Relaxed structures: WCo2Pt

In WCo2Pt, the spins of the Co atoms were started parallel, alternating in sign from one plane of Co to the next, or absent. The atoms, the lattice and the sizes of the moments relaxed in each state.

WCo2Pt (I-4m2), spins ferromagnetic, relaxed in PBEsol (VASP):
{"group": "I-4m2", "cell": {"a": 3.654, "c": 7.554}, "sites": [["Co", "2b", 0, 0, 0.5], ["Co", "2d", 0, 0.5, 0.75], ["Pt", "2c", 0, 0.5, 0.25], ["W", "2a", 0, 0, 0]]}

WCo2Pt (I-4m2), spins alternating (001) planes, relaxed in PBEsol (VASP):
{"group": "I-4m2", "cell": {"a": 3.654, "c": 7.554}, "sites": [["Co", "2b", 0, 0, 0.5], ["Co", "2c", 0, 0.5, 0.25], ["Pt", "2d", 0, 0.5, 0.75], ["W", "2a", 0, 0, 0]]}

WCo2Pt (I-4m2), spins alternating (100) planes, relaxed in PBEsol (VASP):
{"group": "I-4m2", "cell": {"a": 3.644, "c": 7.558}, "sites": [["Co", "2b", 0, 0, 0.5], ["Co", "2c", 0, 0.5, 0.25], ["Pt", "2d", 0, 0.5, 0.75], ["W", "2a", 0, 0, 0]]}

WCo2Pt (I-4m2), no spin, relaxed in PBEsol (VASP):
{"group": "I-4m2", "cell": {"a": 3.643, "c": 7.564}, "sites": [["Co", "2b", 0, 0, 0.5], ["Co", "2d", 0, 0.5, 0.75], ["Pt", "2c", 0, 0.5, 0.25], ["W", "2a", 0, 0, 0]]}
